Relaxed structures: BaTiO3

One point defect at a time was put into BaTiO3: O vacancy (next to 1 Ti); Ba vacancy; O interstitial. The perfect cell has 30 atoms. Its lattice was held, and the atoms relaxed.

A neutral O vacancy (next to 1 Ti) in BaTiO3 (P4mm), 30-atom cell, spin-polarized, relaxed in PBEsol:
{"group": "C2/m", "cell": {"a": 11.314, "b": 7.911, "c": 9.003, "beta": 109.57}, "sites": [["Ba", "4h", 0, 0.2466, 0.5], ["Ba", "8j", 0.1663, 0.249, 0.1681], ["O", "2a", 0, 0, 0], ["O", "4f", 0.25, 0.25, 0.5], ["O", "4i", 0.0823, 0.5, 0.3241], ["O", "4i", 0.0832, 0, 0.3338], ["O", "4i", 0.1657, 0, 0.6681], ["O", "4i", 0.1669, 0.5, 0.6633], ["O", "4i", 0.2454, 0.5, 0.9998], ["O", "8j", 0.0821, 0.2537, 0.8372], ["Ti", "4i", 0.0827, 0, 0.8359], ["Ti", "4i", 0.092, 0.5, 0.8148], ["Ti", "4i", 0.2453, 0, 0.5075]]}

A neutral Ba vacancy in BaTiO3 (P4mm), 30-atom cell, spin-polarized, relaxed in PBEsol:
29
Lattice="3.9555 -4.0439 -3.9555 3.9555 -4.0439 3.9555 -3.9555 -8.0878 0" pbc="T T T"
Ba 1.984 -13.848 -1.978
O 0.019 -11.862 -1.978
Ba 1.96 -9.776 -1.978
O 3.972 -7.858 -1.978
O 0.033 -7.843 -1.978
Ba 1.962 -5.723 -1.978
Ti 3.969 -15.728 -0.031
O 3.926 -13.92 0.032
O 1.989 -11.896 -0.035
O 5.946 -11.836 0.034
Ti 0.014 -11.684 0.031
Ti 3.908 -11.719 0.009
O -0.029 -9.876 -0.032
O 3.99 -9.883 -0.03
O -1.966 -7.852 0.035
O 1.991 -7.792 -0.034
Ti 3.884 -7.751 0.025
O 5.976 -7.841 -0.001
Ti -0.047 -7.675 -0.009
O 3.975 -5.892 -0.004
O 0.034 -5.839 0.03
O 2.021 -3.797 0.001
Ti -0.072 -3.707 -0.025
O 0.02 -1.848 0.004
Ba 1.956 -13.807 1.978
O -0.016 -11.897 1.978
O -0.027 -7.777 1.978
O 4.001 -7.811 1.978
Ba 1.982 -5.78 1.978

A neutral O interstitial in BaTiO3 (P4mm), 30-atom cell, relaxed in PBEsol:
31
Lattice="3.9555 -4.0439 -3.9555 3.9555 -4.0439 3.9555 -3.9555 -8.0878 0" pbc="T T T"
O -0.003 -8.011 -2.076
O 0.001 -11.901 -1.994
Ba 2.068 -5.796 -2.045
Ba 1.966 -13.935 -1.936
Ba 1.89 -9.919 -1.907
O 3.957 -7.707 -1.883
O 0.089 -6.24 -0.582
O 5.894 -11.82 -0.054
Ti 3.875 -7.902 -0.057
Ti 0.082 -3.615 -0.098
Ti 3.918 -15.856 0.022
O 3.974 -13.964 -0.042
Ti 0.038 -11.991 0.035
O 1.942 -11.903 -0.019
O -0.027 -9.917 -0.005
O 3.955 -9.881 0
O -1.969 -7.895 0.005
O 5.968 -7.859 0.009
O 3.936 -5.798 0.036
O 1.969 -3.78 -0.016
O 0.026 -1.757 -0.002
Ti 4.037 -11.856 0.056
Ti -0.082 -8.059 0.097
O 2.017 -7.942 0.052
O -0.088 -5.435 0.58
Ba 1.989 -13.913 1.946
O -0.017 -7.903 1.943
O 0 -11.902 1.964
Ba 1.948 -9.913 1.976
O 3.972 -7.815 2.01
Ba 2.007 -5.803 1.985
